Relaxed structures: LaMnIn5

In LaMnIn5, a fraction x of the Mn atoms was replaced by Re. Every composition used one cell of 14 atoms with 2 of these sites, and the atoms and the lattice relaxed.

LaMnIn5 (P4/mmm), spin-polarized, relaxed in PBEsol (Quantum ESPRESSO):
{"group": "P4/mmm", "cell": {"a": 4.682, "c": 7.633}, "sites": [["In", "1c", 0.5, 0.5, 0], ["In", "4i", 0, 0.5, 0.3055], ["La", "1a", 0, 0, 0], ["Mn", "1b", 0, 0, 0.5]]}
